Relaxed structures: CaNi2Sb2O4Se2

A uniaxial stress strained CaNi2Sb2O4Se2 along [110]. Positive strain is tensile. Indices refer to the conventional cell of the ordered crystal (I4/mmm). The atoms and the rest of the lattice relaxed, so that the only stress is the imposed one.

CaNi2Sb2O4Se2 (I4/mmm), relaxed in r2SCAN+rVV10 (VASP):
{"group": "I4/mmm", "cell": {"a": 3.736, "c": 25.596}, "sites": [["Ca", "2a", 0, 0, 0], ["Ni", "4d", 0, 0.5, 0.25], ["O", "8g", 0, 0.5, 0.0591], ["Sb", "4e", 0, 0, 0.4053], ["Se", "4e", 0, 0, 0.1965]]}

CaNi2Sb2O4Se2 (I4/mmm), relaxed in rev-vdW-DF2 (VASP):
{"group": "I4/mmm", "cell": {"a": 3.766, "c": 25.505}, "sites": [["Ca", "2a", 0, 0, 0], ["Ni", "4d", 0, 0.5, 0.25], ["O", "8g", 0, 0.5, 0.0591], ["Sb", "4e", 0, 0, 0.4045], ["Se", "4e", 0, 0, 0.1955]]}

CaNi2Sb2O4Se2 (I4/mmm), -2.4% uniaxial strain along [110], relaxed in r2SCAN+rVV10 (VASP):
{"group": "Fmmm", "cell": {"a": 5.156, "b": 5.289, "c": 25.87}, "sites": [["Ca", "4a", 0, 0, 0], ["Ni", "8f", 0.25, 0.25, 0.25], ["O", "16j", 0.25, 0.25, 0.0588], ["Sb", "8i", 0, 0, 0.4053], ["Se", "8i", 0, 0, 0.1958]]}

CaNi2Sb2O4Se2 (I4/mmm), -2.4% uniaxial strain along [110], relaxed in rev-vdW-DF2 (VASP):
{"group": "Fmmm", "cell": {"a": 5.198, "b": 5.33, "c": 25.788}, "sites": [["Ca", "4a", 0, 0, 0], ["Ni", "8f", 0.25, 0.25, 0.25], ["O", "16j", 0.25, 0.25, 0.0588], ["Sb", "8i", 0, 0, 0.4045], ["Se", "8i", 0, 0, 0.1948]]}

CaNi2Sb2O4Se2 (I4/mmm), -1.2% uniaxial strain along [110], relaxed in r2SCAN+rVV10 (VASP):
{"group": "Fmmm", "cell": {"a": 5.22, "b": 5.285, "c": 25.737}, "sites": [["Ca", "4a", 0, 0, 0], ["Ni", "8f", 0.25, 0.25, 0.25], ["O", "16j", 0.25, 0.25, 0.0589], ["Sb", "8i", 0, 0, 0.4053], ["Se", "8i", 0, 0, 0.1962]]}

CaNi2Sb2O4Se2 (I4/mmm), -1.2% uniaxial strain along [110], relaxed in rev-vdW-DF2 (VASP):
{"group": "Fmmm", "cell": {"a": 5.262, "b": 5.327, "c": 25.65}, "sites": [["Ca", "4a", 0, 0, 0], ["Ni", "8f", 0.25, 0.25, 0.25], ["O", "16j", 0.25, 0.25, 0.0589], ["Sb", "8i", 0, 0, 0.4045], ["Se", "8i", 0, 0, 0.1951]]}

CaNi2Sb2O4Se2 (I4/mmm), +1.2% uniaxial strain along [110], relaxed in r2SCAN+rVV10 (VASP):
{"group": "Fmmm", "cell": {"a": 5.281, "b": 5.347, "c": 25.469}, "sites": [["Ca", "4a", 0, 0, 0], ["Ni", "8f", 0.25, 0.25, 0.25], ["O", "16j", 0.25, 0.25, 0.0592], ["Sb", "8i", 0, 0, 0.4053], ["Se", "8i", 0, 0, 0.1968]]}

CaNi2Sb2O4Se2 (I4/mmm), +1.2% uniaxial strain along [110], relaxed in rev-vdW-DF2 (VASP):
{"group": "Fmmm", "cell": {"a": 5.325, "b": 5.39, "c": 25.352}, "sites": [["Ca", "4a", 0, 0, 0], ["Ni", "8f", 0.25, 0.25, 0.25], ["O", "16j", 0.25, 0.25, 0.0593], ["Sb", "8i", 0, 0, 0.4045], ["Se", "8i", 0, 0, 0.1958]]}

CaNi2Sb2O4Se2 (I4/mmm), +2.4% uniaxial strain along [110], relaxed in r2SCAN+rVV10 (VASP):
{"group": "Fmmm", "cell": {"a": 5.28, "b": 5.41, "c": 25.312}, "sites": [["Ca", "4a", 0, 0, 0], ["Ni", "8f", 0.25, 0.25, 0.25], ["O", "16j", 0.25, 0.25, 0.0594], ["Sb", "8i", 0, 0, 0.4053], ["Se", "8i", 0, 0, 0.197]]}

CaNi2Sb2O4Se2 (I4/mmm), +2.4% uniaxial strain along [110], relaxed in rev-vdW-DF2 (VASP):
{"group": "Fmmm", "cell": {"a": 5.326, "b": 5.454, "c": 25.186}, "sites": [["Ca", "4a", 0, 0, 0], ["Ni", "8f", 0.25, 0.25, 0.25], ["O", "16j", 0.25, 0.25, 0.0595], ["Sb", "8i", 0, 0, 0.4044], ["Se", "8i", 0, 0, 0.1961]]}

CaNi2Sb2O4Se2 (I4/mmm), +2.4% uniaxial strain along [110], other dimensions held, relaxed in r2SCAN+rVV10 (VASP):
{"group": "Fmmm", "cell": {"a": 5.283, "b": 5.41, "c": 25.598}, "sites": [["Ca", "4a", 0, 0, 0], ["Ni", "8f", 0.25, 0.25, 0.25], ["O", "16j", 0.25, 0.25, 0.0588], ["Sb", "8i", 0, 0, 0.4061], ["Se", "8i", 0, 0, 0.1975]]}

CaNi2Sb2O4Se2 (I4/mmm), +2.4% uniaxial strain along [110], other dimensions held, relaxed in rev-vdW-DF2 (VASP):
{"group": "Fmmm", "cell": {"a": 5.326, "b": 5.454, "c": 25.505}, "sites": [["Ca", "4a", 0, 0, 0], ["Ni", "8f", 0.25, 0.25, 0.25], ["O", "16j", 0.25, 0.25, 0.0589], ["Sb", "8i", 0, 0, 0.4053], ["Se", "8i", 0, 0, 0.1966]]}
